Relaxed structures: CdCr2SnO6

In CdCr2SnO6, one Cd atom in 4 was replaced by Ga or In. All runs used one cell of 40 atoms, in which the atoms and the lattice relaxed.

CdCr2SnO6 (R3), spin-polarized, relaxed in r2SCAN (VASP):
{"group": "R3", "cell": {"a": 5.267, "c": 13.867}, "sites": [["Cd", "3a", 0, 0, 0.0007], ["Cr", "3a", 0, 0, 0.2745], ["Cr", "3a", 0, 0, 0.7783], ["O", "9b", 0.0089, 0.3685, 0.5344], ["O", "9b", 0.0217, 0.6099, 0.0404], ["Sn", "3a", 0, 0, 0.4817]]}

Ga substituting for Cd in CdCr2SnO6 (R3), 1 in 4, spin-polarized, relaxed in r2SCAN (VASP):
{"group": "R3", "cell": {"a": 10.491, "c": 13.886}, "sites": [["Cd", "9b", 0.1668, 0.3351, 0.3344], ["Cr", "3a", 0, 0, 0.2229], ["Cr", "3a", 0, 0, 0.7246], ["Cr", "9b", 0.0032, 0.5026, 0.7249], ["Cr", "9b", 0.1666, 0.8297, 0.5552], ["Ga", "3a", 0, 0, 0.014], ["O", "9b", 0.0041, 0.8191, 0.4657], ["O", "9b", 0.0048, 0.3216, 0.4677], ["O", "9b", 0.0069, 0.856, 0.1253], ["O", "9b", 0.0086, 0.1794, 0.9631], ["O", "9b", 0.0131, 0.7044, 0.9576], ["O", "9b", 0.0313, 0.1583, 0.6268], ["O", "9b", 0.1727, 0.1545, 0.7969], ["O", "9b", 0.1825, 0.0398, 0.2921], ["Sn", "3a", 0, 0, 0.5186], ["Sn", "9b", 0.0019, 0.5013, 0.5175]]}

Ga substituting for Cd in CdCr2SnO6 (R3), 1 in 4, spin-polarized, relaxed in PBEsol (VASP):
{"group": "R3", "cell": {"a": 10.477, "c": 13.699}, "sites": [["Cd", "9b", 0.1664, 0.335, 0.3319], ["Cr", "3a", 0, 0, 0.2245], ["Cr", "3a", 0, 0, 0.7251], ["Cr", "9b", 0.0031, 0.5029, 0.7253], ["Cr", "9b", 0.1668, 0.8298, 0.5564], ["Ga", "3a", 0, 0, 0.014], ["O", "9b", 0.0039, 0.3172, 0.4679], ["O", "9b", 0.0043, 0.8153, 0.4657], ["O", "9b", 0.008, 0.181, 0.9637], ["O", "9b", 0.0112, 0.8596, 0.1259], ["O", "9b", 0.0123, 0.7053, 0.9587], ["O", "9b", 0.0326, 0.1588, 0.6273], ["O", "9b", 0.1729, 0.1501, 0.7972], ["O", "9b", 0.1817, 0.0409, 0.2928], ["Sn", "3a", 0, 0, 0.5158], ["Sn", "9b", 0.0025, 0.5014, 0.5145]]}

In substituting for Cd in CdCr2SnO6 (R3), 1 in 4, spin-polarized, relaxed in r2SCAN (VASP):
{"group": "R3", "cell": {"a": 10.548, "c": 13.931}, "sites": [["Cd", "9b", 0.1677, 0.8322, 0.3339], ["Cr", "3a", 0, 0, 0.2242], ["Cr", "3a", 0, 0, 0.7249], ["Cr", "9b", 0.1654, 0.8316, 0.5542], ["Cr", "9b", 0.1673, 0.8324, 0.0586], ["In", "3a", 0, 0, 0.0093], ["O", "9b", 0.0048, 0.8207, 0.4653], ["O", "9b", 0.0051, 0.3208, 0.4667], ["O", "9b", 0.0094, 0.1951, 0.9608], ["O", "9b", 0.0104, 0.8535, 0.1286], ["O", "9b", 0.0128, 0.7056, 0.9582], ["O", "9b", 0.0299, 0.1569, 0.6264], ["O", "9b", 0.1714, 0.154, 0.7985], ["O", "9b", 0.1799, 0.0384, 0.2924], ["Sn", "3a", 0, 0, 0.519], ["Sn", "9b", 0.0008, 0.5, 0.5179]]}

In substituting for Cd in CdCr2SnO6 (R3), 1 in 4, spin-polarized, relaxed in PBEsol (VASP):
{"group": "R3", "cell": {"a": 10.533, "c": 13.733}, "sites": [["Cd", "9b", 0.1676, 0.3354, 0.3316], ["Cr", "3a", 0, 0, 0.2254], ["Cr", "3a", 0, 0, 0.7255], ["Cr", "9b", 0.1653, 0.8317, 0.5555], ["Cr", "9b", 0.1672, 0.8323, 0.059], ["In", "3a", 0, 0, 0.0069], ["O", "9b", 0.0047, 0.3165, 0.4669], ["O", "9b", 0.0048, 0.817, 0.4655], ["O", "9b", 0.0088, 0.197, 0.9615], ["O", "9b", 0.0122, 0.7065, 0.9591], ["O", "9b", 0.0149, 0.8575, 0.1291], ["O", "9b", 0.031, 0.1573, 0.6272], ["O", "9b", 0.1713, 0.1498, 0.7991], ["O", "9b", 0.179, 0.0393, 0.2931], ["Sn", "3a", 0, 0, 0.5164], ["Sn", "9b", 0.0008, 0.5, 0.5148]]}
